Relaxed structures: YScTa2O8

Biaxial strain was applied to YScTa2O8 in the (001) plane. Positive strain is tensile. Indices refer to the conventional cell of the ordered crystal (P2). The atoms and the rest of the lattice relaxed, so that the only stress is the imposed one.

YScTa2O8 (P2), +0.5% biaxial strain in the (001) plane, relaxed in PBEsol (VASP):
{"group": "P2", "cell": {"a": 4.986, "b": 5.679, "c": 5.158, "beta": 93.22}, "sites": [["O", "2e", 0.2022, 0.5938, 0.7], ["O", "2e", 0.2283, 0.4016, 0.2021], ["O", "2e", 0.2595, 0.8962, 0.1393], ["O", "2e", 0.2623, 0.1155, 0.6601], ["Sc", "1c", 0.5, 0.1904, 0], ["Ta", "1a", 0, 0.6805, 0], ["Ta", "1b", 0, 0.3171, 0.5], ["Y", "1d", 0.5, 0.798, 0.5]]}

YScTa2O8 (P2), +1% biaxial strain in the (001) plane, relaxed in PBEsol (VASP):
{"group": "P2", "cell": {"a": 5.011, "b": 5.707, "c": 5.137, "beta": 93.04}, "sites": [["O", "2e", 0.2011, 0.5943, 0.6979], ["O", "2e", 0.2267, 0.4006, 0.1998], ["O", "2e", 0.2593, 0.8947, 0.1388], ["O", "2e", 0.2625, 0.117, 0.6596], ["Sc", "1c", 0.5, 0.1902, 0], ["Ta", "1a", 0, 0.6805, 0], ["Ta", "1b", 0, 0.3171, 0.5], ["Y", "1d", 0.5, 0.799, 0.5]]}

YScTa2O8 (P2), +1.5% biaxial strain in the (001) plane, relaxed in PBEsol (VASP):
{"group": "P2", "cell": {"a": 5.035, "b": 5.735, "c": 5.117, "beta": 92.87}, "sites": [["O", "2e", 0.2001, 0.5948, 0.6959], ["O", "2e", 0.2252, 0.3997, 0.1977], ["O", "2e", 0.2591, 0.8932, 0.1382], ["O", "2e", 0.2626, 0.1185, 0.6591], ["Sc", "1c", 0.5, 0.1903, 0], ["Ta", "1a", 0, 0.6805, 0], ["Ta", "1b", 0, 0.3171, 0.5], ["Y", "1d", 0.5, 0.7999, 0.5]]}

YScTa2O8 (P2), +1.5% biaxial strain in the (001) plane, other dimensions held, relaxed in PBEsol (VASP):
{"group": "P2", "cell": {"a": 5.035, "b": 5.735, "c": 5.178, "beta": 93.47}, "sites": [["O", "2e", 0.1994, 0.597, 0.6972], ["O", "2e", 0.224, 0.3982, 0.199], ["O", "2e", 0.2603, 0.8916, 0.1369], ["O", "2e", 0.2632, 0.1199, 0.6583], ["Sc", "1c", 0.5, 0.1881, 0], ["Ta", "1a", 0, 0.6778, 0], ["Ta", "1b", 0, 0.3199, 0.5], ["Y", "1d", 0.5, 0.8009, 0.5]]}
